TiNbVN3 (Imm2)

The starting structure is that of TiN (Fm-3m), with 1/3 of the Ti replaced by V and 1/3 of the Ti replaced by Nb in one ordered arrangement.

Method
LDA: plane-wave DFT (VASP), gave the structure
MACE-MPA-0: machine-learned potential, relaxed for itself

Computing times, on virtual CPUs of a shared server
Method | k-points | One run
LDA (VASP) | 14×14×14 | 2.7 min on 4 CPUs
MACE-MPA-0 | n/a | under 1 s on 1 CPU
One run is the wall time to compute the 6-atom cell from scratch, at fixed geometry with those k-points, plus any analysis of its bands, orbitals and charges, which differs between methods.

A machine-learned potential finds that this structure, once disturbed, distorts and gains at least 6 meV per atom. The density of states is a broadened average over interpolated bands, and can be 20% or more from the value at the Fermi level itself.

Structure
The crystal is orthorhombic (Imm2). Its primitive cell in JSON:
{"lattice_angstrom": [[0.0, 0.0, 2.9543], [-4.2118, 0.0, 0.0], [2.1059, -4.4781, -1.4772]], "species": ["N", "N", "N", "Ti", "V", "Nb"], "fractional": [[0.3337, 0.8337, 0.6674], [0.0079, 0.5079, 0.0158], [0.6563, 0.1563, 0.3127], [0.0008, 0.0008, 0.0016], [0.6729, 0.6729, 0.3458], [0.3284, 0.3284, 0.6568]]}

Properties
Formation energy (eV/atom): LDA gives −1.669, MACE-MPA-0 gives −1.246
Volume per atom (Å³): LDA gives 9.29, MACE-MPA-0 gives 9.69
Density of states at E_F (states/eV per atom): LDA gives 0.55

It has no band gap in LDA.

Stability
At 0 K, MACE-MPA-0 finds it unstable, with imaginary vibration at the zone centre (down to 33i cm⁻¹).